Triclinic CsAgRuBrCl5 from first principles

CsAgRuBrCl5 was built from KAgRuCl6 (P312) by replacing K by Cs, then replacing 16.7% of the Cl by Br in an ordered pattern.

PBEsol: plane-wave DFT (VASP), gave the structure
HSE06: hybrid DFT (VASP), at the PBEsol geometry
PET-OMat-S: machine-learned potential, relaxed for itself

Computing times, on virtual CPUs of a shared Intel Xeon server
Method | k-points | One run
PBEsol (VASP) | 5×5×4 | not given
TASK (VASP) | 5×5×4 | not given
HSE06 (VASP) | 3×3×2 | not given
PET-OMat-S | n/a | under 1 s on 1 CPU
PBEsol+DMFT (w2dynamics) | 6×6×4 | 27 min on 8 CPUs
One run is the wall time to compute the 9-atom cell from scratch, at fixed geometry with those k-points, plus any analysis of its bands, orbitals and charges, which differs between methods. DMFT's k-points and times are for primitive cells, which can have fewer atoms, and one run covers its bands and all the iterations of its loop.

The formation energy's elemental references include the Br2 molecule. The spins were started parallel, and another order may lie lower.

{"space_group": "P1 (No. 1)", "abc_angstrom": [6.496, 6.66, 7.578], "angles": [87.91, 84.96, 60.88], "sites": [["Br", "1a", 0.3955, 0.9596, 0.3077], ["Cl", "1a", 0.9912, 0.6564, 0.333], ["Cl", "1a", 0.6936, 0.3732, 0.3335], ["Cl", "1a", 0.946, 0.3993, 0.6855], ["Cl", "1a", 0.6335, 0.9641, 0.6765], ["Cl", "1a", 0.3673, 0.6509, 0.6745], ["Cs", "1a", 0.9576, 0.004, 0.9885], ["Ru", "1a", 0.6729, 0.6656, 0.5028], ["Ag", "1a", 0.3423, 0.3268, 0.4979]]}

Property | PBEsol | HSE06 | PET-OMat-S
Band gap (eV) | 0.05 | 1.18 | n/a
Formation energy (eV/atom) | −0.861 | n/a | −0.999
Spin moment per atom (μB) | 0.22 | 0.22 | n/a
Volume per atom (Å³) | 31.70 | n/a | 34.45
Bulk modulus (GPa) | n/a | n/a | 10

The PBEsol gap is so narrow that the bands may be crossed or inverted. Dynamical mean-field theory (PBEsol+DMFT in w2dynamics; U = 4.8 eV and J = 0.62 eV on Ru d; a static U of 3 eV on Br p and 4 eV on Cl p) describes the paramagnet at 600 K. Such results depend on U and J, and a gap is typically 0.6 eV off. The paramagnet is an insulator, whose states are 26% Ru d just below the gap and 78% just above. It has a gap of about 0.3 eV and unscreened d moments of up to 1.7 μB.

At 0 K, PET-OMat-S finds a vibration that is very soft or unstable.